HfZrBr6Cl2 (P1)

HfZrBr6Cl2 was modelled from HfZrCl8 (P2; itself made from HfCl4 by substitution) by replacing 75% of the Cl by Br in an ordered pattern.

The geometry is from PBE+D3(BJ) (VASP, 450 eV cutoff). Single-point runs followed with the hybrid PBE0 (VASP). Values from the machine-learned potential MACE-MPA-0+D3(BJ) follow a separate relaxation.

Computing times, on virtual CPUs of a shared server
Method | k-points | One run
PBE+D3(BJ) (VASP) | 4×3×4 | not given
r2SCAN (GPAW) | 4×3×4 | 6.6 min on 4 CPUs
PBE0 (VASP) | 2×2×2 | not given
MACE-MPA-0+D3(BJ) | n/a | under 1 s on 1 CPU
One run is the wall time to compute the 10-atom cell from scratch, at fixed geometry with those k-points, plus any analysis of its bands, orbitals and charges, which differs between methods.

The formation energy's elemental references include the Br2 molecule.

data_HfZrBr6Cl2
_symmetry_space_group_name_H-M 'P1'
_symmetry_Int_Tables_number 1
_cell_length_a 6.448
_cell_length_b 6.609
_cell_length_c 7.707
_cell_angle_alpha 90.65
_cell_angle_beta 91.01
_cell_angle_gamma 108.34
loop_
_atom_site_label
_atom_site_fract_x
_atom_site_fract_y
_atom_site_fract_z
Br1 0.7393 0.7316 0.3878
Cl1 0.2574 0.2862 0.3987
Br2 0.2313 0.7593 0.1347
Br3 0.7698 0.2307 0.1292
Br4 0.2685 0.2477 0.8651
Cl2 0.7291 0.7416 0.8565
Br5 0.2473 0.7408 0.6188
Br6 0.7541 0.2627 0.6104
Zr1 0.0022 0.4984 0.3381
Hf1 0.5011 0.5009 0.6608

Property | PBE+D3(BJ) | PBE0 | MACE-MPA-0+D3(BJ)
Band gap (eV) | 2.86 | 4.72 | n/a
Formation energy (eV/atom) | −1.712 | n/a | −1.805
Volume per atom (Å³) | 31.16 | n/a | 31.07
Bulk modulus (GPa) | n/a | n/a | 12

In PBE+D3(BJ) the gap is nearly direct; the valence edge is mainly Br p; the conduction edge is mainly Zr d.

At 0 K, MACE-MPA-0+D3(BJ) finds no imaginary vibration in a supercell of 80 atoms.